Relaxed structures: GeSi5N8

One point defect at a time was put into GeSi5N8: N vacancy (next to 4 Si); Si vacancy (4-fold site). The perfect cell has 28 atoms. Its lattice was held, and the atoms relaxed.

A neutral N vacancy (next to 4 Si) in GeSi5N8 (R-3m), 28-atom cell, spin-polarized, relaxed in PBE (GPAW):
27
Lattice="-2.7876 -4.8283 0 -2.7876 4.8283 0 0 -3.2189 -9.1477" pbc="T T T"
Si -2.788 -4.828 -8.579
N -2.788 -6.499 -7.931
N -4.235 -3.993 -7.931
N -1.34 -3.993 -7.931
N -2.788 -1.609 -7.935
Si -4.176 -2.411 -6.913
Si -1.399 -2.411 -6.913
Si -2.788 -0.006 -6.913
N -2.788 -3.154 -5.8
N -4.125 -0.837 -5.8
N -1.45 -0.837 -5.8
Si -2.788 -4.828 -5.148
Ge -2.788 -1.609 -4.553
Si -2.788 1.609 -3.954
N -2.788 -4.828 -3.336
N -4.111 -2.373 -3.304
N -1.464 -2.373 -3.304
N -2.788 -0.082 -3.304
Si -2.788 -3.213 -2.281
Si -4.176 -0.808 -2.281
Si -1.399 -0.808 -2.281
N -2.788 -1.609 -1.211
N -4.242 0.77 -1.217
N -1.333 0.77 -1.217
N -2.788 3.289 -1.217
Si -2.788 1.609 -0.624
Ge -2.788 -4.828 -0.015

A neutral Si vacancy (4-fold site) in GeSi5N8 (R-3m), 28-atom cell, spin-polarized, relaxed in PBE (GPAW):
27
Lattice="-2.7876 -4.8283 0 -2.7876 4.8283 0 0 -3.2189 -9.1477" pbc="T T T"
Ge -2.788 1.609 -9.065
Si -2.788 -4.828 -8.584
N -2.788 -6.495 -7.901
N -4.231 -3.995 -7.901
N -1.344 -3.995 -7.901
N -2.788 -1.609 -7.679
Si -4.183 -2.415 -6.844
Si -1.392 -2.415 -6.844
Si -2.788 0.002 -6.844
N -2.788 -3.159 -5.768
N -4.129 -0.835 -5.768
N -1.446 -0.835 -5.768
N -2.788 1.609 -5.793
Si -2.788 -4.828 -5.189
Ge -2.788 -1.609 -4.587
Si -2.788 1.609 -3.98
N -2.788 -4.828 -3.451
N -4.131 -2.385 -3.345
N -1.444 -2.385 -3.345
N -2.788 -0.058 -3.345
Si -2.788 -3.226 -2.332
Si -4.188 -0.801 -2.332
Si -1.387 -0.801 -2.332
N -4.394 0.682 -1.302
N -1.182 0.682 -1.302
N -2.788 3.464 -1.302
N -2.788 -1.609 -1.248
